Relaxed structures: MgAu5P

In MgAu5P, every Mg atom was replaced by Al, Zn, Ag or Cd. Each began in the structure of MgAu5P, and the atoms and the lattice relaxed within its symmetry.

MgAu5P (P4/mmm), relaxed in PBEsol (VASP):
{"group": "P4/mmm", "cell": {"a": 4.158, "c": 7.01}, "sites": [["Au", "1c", 0.5, 0.5, 0], ["Au", "4i", 0, 0.5, 0.2819], ["Mg", "1a", 0, 0, 0], ["P", "1d", 0.5, 0.5, 0.5]]}

MgAu5P (P4/mmm), relaxed in PBEsol+D3(BJ) (GPAW):
{"group": "P4/mmm", "cell": {"a": 4.13, "c": 6.951}, "sites": [["Au", "1c", 0.5, 0.5, 0], ["Au", "4i", 0, 0.5, 0.2822], ["Mg", "1a", 0, 0, 0], ["P", "1d", 0.5, 0.5, 0.5]]}

MgAu5P (P4/mmm), relaxed in OFR2 (VASP):
{"group": "P4/mmm", "cell": {"a": 4.13, "c": 7.181}, "sites": [["Au", "1c", 0.5, 0.5, 0], ["Au", "4i", 0, 0.5, 0.277], ["Mg", "1a", 0, 0, 0], ["P", "1d", 0.5, 0.5, 0.5]]}

AlAu5P (P4/mmm), unstable to distortion according to a learned potential, relaxed in r2SCAN (VASP):
{"group": "P4/mmm", "cell": {"a": 4.158, "c": 7.121}, "sites": [["Al", "1a", 0, 0, 0], ["Au", "1c", 0.5, 0.5, 0], ["Au", "4i", 0, 0.5, 0.2715], ["P", "1d", 0.5, 0.5, 0.5]]}

AlAu5P (P4/mmm), unstable to distortion according to a learned potential, relaxed in OFR2 (VASP):
{"group": "P4/mmm", "cell": {"a": 4.128, "c": 7.126}, "sites": [["Al", "1a", 0, 0, 0], ["Au", "1c", 0.5, 0.5, 0], ["Au", "4i", 0, 0.5, 0.2705], ["P", "1d", 0.5, 0.5, 0.5]]}

ZnAu5P (P4/mmm), unstable to distortion according to a learned potential, relaxed in r2SCAN (VASP):
{"group": "P4/mmm", "cell": {"a": 4.141, "c": 7.133}, "sites": [["Au", "1c", 0.5, 0.5, 0], ["Au", "4i", 0, 0.5, 0.2758], ["P", "1d", 0.5, 0.5, 0.5], ["Zn", "1a", 0, 0, 0]]}

ZnAu5P (P4/mmm), unstable to distortion according to a learned potential, relaxed in OFR2 (VASP):
{"group": "P4/mmm", "cell": {"a": 4.091, "c": 7.193}, "sites": [["Au", "1c", 0.5, 0.5, 0], ["Au", "4i", 0, 0.5, 0.2735], ["P", "1d", 0.5, 0.5, 0.5], ["Zn", "1a", 0, 0, 0]]}

AgAu5P (P4/mmm), relaxed in PBEsol (VASP):
{"group": "P4/mmm", "cell": {"a": 4.18, "c": 6.924}, "sites": [["Ag", "1a", 0, 0, 0], ["Au", "1c", 0.5, 0.5, 0], ["Au", "4i", 0, 0.5, 0.2859], ["P", "1d", 0.5, 0.5, 0.5]]}

AgAu5P (P4/mmm), relaxed in OFR2 (VASP):
{"group": "P4/mmm", "cell": {"a": 4.185, "c": 7.013}, "sites": [["Ag", "1a", 0, 0, 0], ["Au", "1c", 0.5, 0.5, 0], ["Au", "4i", 0, 0.5, 0.2831], ["P", "1d", 0.5, 0.5, 0.5]]}

CdAu5P (P4/mmm), relaxed in PBEsol+D3(BJ) (GPAW):
{"group": "P4/mmm", "cell": {"a": 4.163, "c": 6.956}, "sites": [["Au", "1c", 0.5, 0.5, 0], ["Au", "4i", 0, 0.5, 0.2873], ["Cd", "1a", 0, 0, 0], ["P", "1d", 0.5, 0.5, 0.5]]}

CdAu5P (P4/mmm), relaxed in r2SCAN (VASP):
{"group": "P4/mmm", "cell": {"a": 4.234, "c": 7.11}, "sites": [["Au", "1c", 0.5, 0.5, 0], ["Au", "4i", 0, 0.5, 0.2869], ["Cd", "1a", 0, 0, 0], ["P", "1d", 0.5, 0.5, 0.5]]}

CdAu5P (P4/mmm), relaxed in OFR2 (VASP):
{"group": "P4/mmm", "cell": {"a": 4.198, "c": 7.101}, "sites": [["Au", "1c", 0.5, 0.5, 0], ["Au", "4i", 0, 0.5, 0.2852], ["Cd", "1a", 0, 0, 0], ["P", "1d", 0.5, 0.5, 0.5]]}

AgAu5P (P4/mmm), held on the lattice of MgAu5P, relaxed in PBEsol (VASP):
{"group": "P4/mmm", "cell": {"a": 4.159, "c": 7.009}, "sites": [["Ag", "1a", 0, 0, 0], ["Au", "1c", 0.5, 0.5, 0], ["Au", "4i", 0, 0.5, 0.2853], ["P", "1d", 0.5, 0.5, 0.5]]}

AgAu5P (P4/mmm), held on the lattice of MgAu5P, relaxed in r2SCAN (VASP):
{"group": "P4/mmm", "cell": {"a": 4.178, "c": 7.135}, "sites": [["Ag", "1a", 0, 0, 0], ["Au", "1c", 0.5, 0.5, 0], ["Au", "4i", 0, 0.5, 0.2848], ["P", "1d", 0.5, 0.5, 0.5]]}

AgAu5P (P4/mmm), held on the lattice of MgAu5P, relaxed in OFR2 (VASP):
{"group": "P4/mmm", "cell": {"a": 4.13, "c": 7.183}, "sites": [["Ag", "1a", 0, 0, 0], ["Au", "1c", 0.5, 0.5, 0], ["Au", "4i", 0, 0.5, 0.2826], ["P", "1d", 0.5, 0.5, 0.5]]}
